Relaxed structures: Hf3Zr4N7

One point defect at a time was put into Hf3Zr4N7: Zr vacancy (site 1 of 2); Zr vacancy (site 2 of 2). The perfect cell has 28 atoms. Its lattice was held, and the atoms relaxed.

A neutral Zr vacancy (site 1 of 2) in Hf3Zr4N7 (R3), 28-atom cell, relaxed in r2SCAN:
27
Lattice="0 4.925 5.2699 4.2652 2.4625 -5.2699 -4.2652 2.4625 -5.2699" pbc="T T T"
N -0.076 4.949 -7.236
Zr -0.561 6.642 -5.861
Zr -1.161 3.552 -5.798
N 0.583 3.082 -4.491
N -1.878 5.273 -4.506
N 1.204 6.458 -4.487
Hf 2.38 2.873 -3.284
Zr 0.083 4.949 -3.298
Zr 3.03 5.9 -3.278
Zr -2.444 7.038 -3.199
Zr -0.683 1.726 -3.111
Hf -2.977 3.817 -3.119
Hf 0.627 8.167 -3.116
N 1.243 1.444 -1.886
N -1.168 3.597 -1.897
N -3.615 5.609 -1.887
N -0.593 6.68 -1.877
N 2.412 7.645 -1.914
N 1.816 4.548 -1.847
Hf 0.545 3.13 -0.593
Hf 1.224 6.395 -0.593
Hf -1.833 5.218 -0.53
N 0.009 4.927 0.711
N -0.507 1.73 0.8
N 3.028 5.991 0.774
N -2.456 7.022 0.753
Zr -0.052 4.961 4.722

A neutral Zr vacancy (site 1 of 2) in Hf3Zr4N7 (R3), 28-atom cell, relaxed in PBEsol:
27
Lattice="0 4.8931 5.2342 4.2376 2.4466 -5.2342 -4.2376 2.4466 -5.2342" pbc="T T T"
N -0.069 4.916 -7.174
Zr -1.16 3.522 -5.765
Zr -0.562 6.605 -5.819
N 0.579 3.076 -4.462
N -1.857 5.237 -4.477
N 1.2 6.4 -4.458
Hf 2.368 2.848 -3.256
Zr 0.073 4.918 -3.267
Zr 3.016 5.869 -3.248
Zr -2.426 6.992 -3.176
Zr -0.672 1.716 -3.098
Hf -2.964 3.797 -3.103
Hf 0.619 8.108 -3.101
N 1.23 1.431 -1.875
N -1.163 3.563 -1.884
N -3.6 5.576 -1.875
N -0.591 6.634 -1.867
N 2.4 7.607 -1.897
N 1.805 4.523 -1.845
Hf 0.548 3.114 -0.584
Hf 1.217 6.348 -0.585
Hf -1.822 5.189 -0.532
N 0.007 4.896 0.714
N -0.516 1.72 0.789
N 3.014 5.951 0.766
N -2.436 6.978 0.751
Zr -0.045 4.924 4.688

A neutral Zr vacancy (site 2 of 2) in Hf3Zr4N7 (R3), 28-atom cell, relaxed in r2SCAN:
{"group": "R3", "cell": {"a": 8.53, "c": 15.81}, "sites": [["Hf", "9b", 0.1393, 0.4193, 0.5339], ["Hf", "9b", 0.1537, 0.4347, 0.0409], ["N", "3a", 0, 0, 0.2882], ["N", "3a", 0, 0, 0.7902], ["N", "9b", 0.0499, 0.8139, 0.9519], ["N", "9b", 0.0534, 0.8052, 0.4491], ["N", "9b", 0.1289, 0.4134, 0.2873], ["N", "9b", 0.1385, 0.4255, 0.7853], ["Zr", "3a", 0, 0, 0.0357], ["Zr", "9b", 0.05, 0.821, 0.6966], ["Zr", "9b", 0.0516, 0.806, 0.2045]]}

A neutral Zr vacancy (site 2 of 2) in Hf3Zr4N7 (R3), 28-atom cell, relaxed in PBEsol:
{"group": "R3", "cell": {"a": 8.475, "c": 15.703}, "sites": [["Hf", "9b", 0.1395, 0.4201, 0.5341], ["Hf", "9b", 0.1529, 0.4344, 0.0405], ["N", "3a", 0, 0, 0.2879], ["N", "3a", 0, 0, 0.789], ["N", "9b", 0.0497, 0.8133, 0.952], ["N", "9b", 0.0529, 0.8056, 0.4496], ["N", "9b", 0.1311, 0.4153, 0.2873], ["N", "9b", 0.1392, 0.4256, 0.7852], ["Zr", "3a", 0, 0, 0.036], ["Zr", "9b", 0.0504, 0.8197, 0.6972], ["Zr", "9b", 0.0514, 0.8067, 0.2041]]}
